Relaxed structures: HfZr3C2N2

Biaxial strain was applied to HfZr3C2N2 in the (100) plane. Positive strain is tensile. Indices refer to the conventional cell of the ordered crystal (Cm). On the hexagonal axes of the simpler crystal in which Zr and Hf aren't told apart, (100) is of the type {0001}. The atoms and the rest of the lattice relaxed, so that the only stress is the imposed one.

HfZr3C2N2 (Cm), relaxed in PBE (VASP):
{"group": "Cm", "cell": {"a": 10.891, "b": 3.281, "c": 5.683, "beta": 100.01}, "sites": [["C", "2a", 0.0006, 0, 0.0024], ["C", "2a", 0.0018, 0.5, 0.4985], ["Hf", "2a", 0.1237, 0, 0.3747], ["N", "2a", 0.2477, 0.5, 0.2535], ["N", "2a", 0.2495, 0, 0.7455], ["Zr", "2a", 0.1235, 0.5, 0.8744], ["Zr", "2a", 0.3766, 0, 0.1254], ["Zr", "2a", 0.3766, 0.5, 0.6256]]}

HfZr3C2N2 (Cm), -1.5% biaxial strain in the (100) plane, relaxed in PBE (VASP):
{"group": "Cm", "cell": {"a": 10.982, "b": 3.231, "c": 5.597, "beta": 99.78}, "sites": [["C", "2a", 0.0006, 0, 0.0023], ["C", "2a", 0.0018, 0.5, 0.4986], ["Hf", "2a", 0.1236, 0, 0.3746], ["N", "2a", 0.2477, 0.5, 0.2531], ["N", "2a", 0.2495, 0, 0.7458], ["Zr", "2a", 0.1234, 0.5, 0.8744], ["Zr", "2a", 0.3766, 0, 0.1254], ["Zr", "2a", 0.3768, 0.5, 0.6258]]}

HfZr3C2N2 (Cm), -0.75% biaxial strain in the (100) plane, relaxed in PBE (VASP):
{"group": "Cm", "cell": {"a": 10.937, "b": 3.256, "c": 5.64, "beta": 99.89}, "sites": [["C", "2a", 0.0006, 0, 0.0023], ["C", "2a", 0.0018, 0.5, 0.4986], ["Hf", "2a", 0.1236, 0, 0.3747], ["N", "2a", 0.2477, 0.5, 0.2533], ["N", "2a", 0.2495, 0, 0.7457], ["Zr", "2a", 0.1234, 0.5, 0.8744], ["Zr", "2a", 0.3766, 0, 0.1254], ["Zr", "2a", 0.3767, 0.5, 0.6257]]}

HfZr3C2N2 (Cm), +0.75% biaxial strain in the (100) plane, relaxed in PBE (VASP):
{"group": "Cm", "cell": {"a": 10.847, "b": 3.305, "c": 5.725, "beta": 100.13}, "sites": [["C", "2a", 0.4982, 0, 0.5016], ["C", "2a", 0.4994, 0.5, 0.9976], ["Hf", "2a", 0.3762, 0.5, 0.6252], ["N", "2a", 0.2506, 0.5, 0.2547], ["N", "2a", 0.2522, 0, 0.7463], ["Zr", "2a", 0.1235, 0.5, 0.8746], ["Zr", "2a", 0.1236, 0, 0.3745], ["Zr", "2a", 0.3763, 0, 0.1256]]}

HfZr3C2N2 (Cm), +1.5% biaxial strain in the (100) plane, relaxed in PBE (VASP):
{"group": "Cm", "cell": {"a": 10.802, "b": 3.33, "c": 5.768, "beta": 100.25}, "sites": [["C", "2a", 0.4983, 0, 0.5016], ["C", "2a", 0.4994, 0.5, 0.9975], ["Hf", "2a", 0.3761, 0.5, 0.6252], ["N", "2a", 0.2506, 0.5, 0.2549], ["N", "2a", 0.2522, 0, 0.7461], ["Zr", "2a", 0.1235, 0.5, 0.8745], ["Zr", "2a", 0.1237, 0, 0.3745], ["Zr", "2a", 0.3762, 0, 0.1255]]}

HfZr3C2N2 (Cm), +1.5% biaxial strain in the (100) plane, other dimensions held, relaxed in PBE (VASP):
{"group": "Cm", "cell": {"a": 10.896, "b": 3.33, "c": 5.768, "beta": 100.15}, "sites": [["C", "2a", 0.4982, 0, 0.5016], ["C", "2a", 0.4994, 0.5, 0.9975], ["Hf", "2a", 0.3763, 0.5, 0.6252], ["N", "2a", 0.2506, 0.5, 0.2549], ["N", "2a", 0.2523, 0, 0.7461], ["Zr", "2a", 0.1232, 0.5, 0.8745], ["Zr", "2a", 0.1235, 0, 0.3745], ["Zr", "2a", 0.3765, 0, 0.1256]]}
